Relaxed structures: FeIn2Se4

Films of FeIn2Se4 with (101) faces were cut to different thicknesses. Each has the bulk's composition, and bare surfaces. Indices refer to the conventional cell of the ordered crystal (I-42m). The in-plane lattice was held at the bulk's, and all atoms relaxed.

The (101) surface of FeIn2Se4 (I-42m), 5.1 Å film, spin-polarized, relaxed in r2SCAN:
7
Lattice="5.81 0 0 -2.905 6.4791 0 0 0 16.6958" pbc="T T F"
Se -1.281 3.659 6.506
Se 1.853 5.943 7.576
Fe 2.887 3.768 8.348
In -0.563 5.578 8.306
In -0.563 1.958 8.389
Se 1.853 1.593 9.12
Se -1.281 3.878 10.189

The (101) surface of FeIn2Se4 (I-42m), 5.1 Å film, spin-polarized, relaxed in PBEsol:
7
Lattice="5.7729 0 0 -2.8865 6.3103 0 0 0 16.6958" pbc="T T F"
Se -1.286 3.543 6.496
Se 1.85 5.689 7.564
Fe 2.937 3.67 8.348
In -0.589 5.471 8.3
In -0.589 1.869 8.396
Se 1.85 1.651 9.132
Se -1.286 3.797 10.2

The (101) surface of FeIn2Se4 (I-42m), 10.3 Å film, spin-polarized, relaxed in r2SCAN:
14
Lattice="5.81 0 0 -2.905 6.4791 0 0 0 21.8294" pbc="T T F"
Se -1.473 3.307 6.272
In -0.343 1.483 7.517
Se 1.467 5.622 7.552
Fe 3.058 3.842 8.194
Se 1.613 2.009 9.065
In -0.015 6.276 9.611
Se -1.402 4.2 10.242
Se 4.408 0.625 11.587
In 2.89 5.028 12.218
Se 1.613 2.816 12.764
Fe 3.058 0.983 13.635
In -0.343 3.342 14.313
Se -1.438 5.682 14.278
Se 4.337 1.518 15.557

The (101) surface of FeIn2Se4 (I-42m), 10.3 Å film, spin-polarized, relaxed in PBEsol:
14
Lattice="5.7729 0 0 -2.8865 6.3103 0 0 0 21.8294" pbc="T T F"
Se -1.481 3.414 6.356
Se 1.475 5.469 7.543
In -0.363 1.535 7.56
Fe 3.027 3.796 8.263
Se 1.606 2.057 9.121
In -0.002 6.133 9.606
Se -1.375 4.041 10.235
Se 4.397 0.659 11.594
In 2.885 4.876 12.223
Se 1.606 2.642 12.708
Fe 3.027 0.903 13.566
In -0.363 3.165 14.269
Se -1.412 5.54 14.287
Se 4.292 1.286 15.474

The (101) surface of FeIn2Se4 (I-42m), 15.4 Å film, spin-polarized, relaxed in r2SCAN:
21
Lattice="5.81 0 0 -2.905 6.4791 0 0 0 26.9631" pbc="T T F"
Se 4.325 3.25 6.236
In -0.352 1.437 7.494
Se 1.451 5.578 7.517
Fe 3.039 3.794 8.15
Se 1.605 1.961 9.045
In -0.016 6.227 9.589
Se -1.413 4.146 10.187
Se 4.405 0.568 11.567
In 2.916 4.947 12.185
Se 1.452 2.865 12.748
Fe 2.942 1.057 13.482
Se -1.453 5.728 14.215
In 0.011 3.647 14.778
Se 4.405 1.546 15.397
Se 1.492 4.447 16.776
In 2.889 2.366 17.374
Se 1.605 0.153 17.918
Fe 0.134 4.8 18.813
Se 4.356 3.015 19.446
In 5.458 0.677 19.469
Se 1.42 5.343 20.727

The (101) surface of FeIn2Se4 (I-42m), 15.4 Å film, spin-polarized, relaxed in PBEsol:
21
Lattice="5.7729 0 0 -2.8865 6.3103 0 0 0 26.9631" pbc="T T F"
Se -1.489 3.445 6.345
Se 1.45 5.522 7.547
In -0.386 1.584 7.594
Fe 3.009 3.841 8.243
Se 1.604 2.097 9.127
In -0.004 6.17 9.634
Se -1.384 4.065 10.204
Se 4.39 0.675 11.617
In 2.893 4.854 12.213
Se 1.443 2.742 12.711
Fe 2.924 1.03 13.482
Se -1.443 5.627 14.252
In 0.007 3.515 14.75
Se 4.39 1.384 15.346
Se 1.503 4.305 16.759
In 2.882 2.199 17.329
Se -1.283 6.272 17.836
Fe 0.122 4.528 18.72
In 5.387 0.475 19.37
Se 4.337 2.847 19.416
Se 1.397 4.924 20.618
